Tetragonal BaCaBi from first principles

BaCaBi was built from SrCaBi (I4/mmm; itself made from Sr2Bi by substitution) by replacing Sr by Ba.

Method
VASP relaxed the cell in PBEsol, with PBE PAW potentials (Ca_sv, Ba_sv_GW, Bi_d), a 520 eV cutoff, Gaussian smearing of 0.1 eV. A copy was also relaxed with the machine-learned potential SevenNet-0.

Computing times, on virtual CPUs of a shared server
Method | k-points | One run
PBEsol (VASP) | 7×7×7 | 54 s on 12 CPUs
SevenNet-0 | n/a | under 1 s on 1 CPU
One run is the wall time to compute the 6-atom cell from scratch, at fixed geometry with those k-points, plus any analysis of its bands, orbitals and charges, which differs between methods.

Structure
The crystal is tetragonal (I4/mmm). Its primitive cell in extended XYZ format, in Å:
6
Lattice="0 -4.8917 0 -4.8917 0 0 2.4459 -2.4459 -9.0409" pbc="T T T"
Ca -2.446 -2.446 -3.285
Ca 0 -4.892 -5.756
Ba -2.446 0 0
Ba 0 -2.446 0
Bi -2.446 -2.446 -6.448
Bi 0 -4.892 -2.593

Stability
At 0 K, local-orbital PBE in the program CP2K finds no imaginary vibration at the zone centre, though SevenNet-0 finds a vibration that is very soft or unstable.

Properties
Property | PBEsol | SevenNet-0
Formation energy (eV/atom) | −0.722 | −0.720
Volume per atom (Å³) | 36.06 | 39.35
Bulk modulus (GPa) | n/a | 18
Shear modulus (GPa) | n/a | 8
Debye temperature from elasticity (K) | n/a | 119
Highest TO phonon at Γ (cm⁻¹) | n/a | 157

It has no band gap in PBEsol. Local-orbital PBE in the program CP2K disagrees on the Debye temperature from elasticity, giving 170 K.